Crystal record: PdAg6 (R-3m)

The starting structure is a calculated one from the Alexandria database (agm005546974).

How was it computed?
We optimised the atoms and lattice with plane-wave PBEsol in VASP, keeping the symmetry. For comparison we relaxed it with the machine-learned potential PET-OMat-S and r2SCAN (VASP).

Computing times, on virtual CPUs of a shared Intel Xeon server
Method | k-points | One run
PBEsol (VASP) | 10×10×10 | not given
OFR2 (VASP) | 10×10×10 | not given
r2SCAN (VASP) | 10×10×10 | not given
PET-OMat-S | n/a | under 1 s on 1 CPU
PBEsol+DMFT (w2dynamics) | 10×10×10 | 13 min on 8 CPUs
One run is the wall time to compute the 7-atom cell from scratch, at fixed geometry with those k-points, plus any analysis of its bands, orbitals and charges, which differs between methods. DMFT's k-points and times are for primitive cells, which can have fewer atoms, and one run covers its bands and all the iterations of its loop.

A machine-learned potential finds that this structure, once disturbed, distorts and gains at least 11 meV per atom. The density of states is a broadened average over interpolated bands, and can be 20% or more from the value at the Fermi level itself.

What does the calculation predict?
Property | PBEsol | PET-OMat-S | r2SCAN
Formation energy (eV/atom) | 0.008 | −0.011 | −0.008
Volume per atom (Å³) | 16.39 | 17.49 | 17.04
Density of states at E_F (states/eV per atom) | 0.27 | n/a | 0.26

It has no band gap in PBEsol. Dynamical mean-field theory (PBEsol+DMFT in w2dynamics; U = 5.1 eV and J = 0.7 eV on Pd d) describes the paramagnet at 600 K. Such results depend on U and J. The paramagnet is a Fermi liquid. It has a mass enhancement of 1.0 and no large unscreened d moment.

What is known of its stability?
At 0 K, PET-OMat-S finds almost no stiffness against one strain.

Where are the atoms?
The crystal is trigonal (R-3m). Its primitive cell in POSCAR format:
PdAg6
1.0
-4.5253 0 0
2.2626 -3.919 0
2.2626 1.3063 6.4684
Pd Ag
1 6
Direct
0 0 0
0.2843 0.1422 0.4264
0.7157 0.8578 0.5736
0.5715 0.2857 0.8572
0.4285 0.7143 0.1428
0.8548 0.4274 0.2822
0.1452 0.5726 0.7178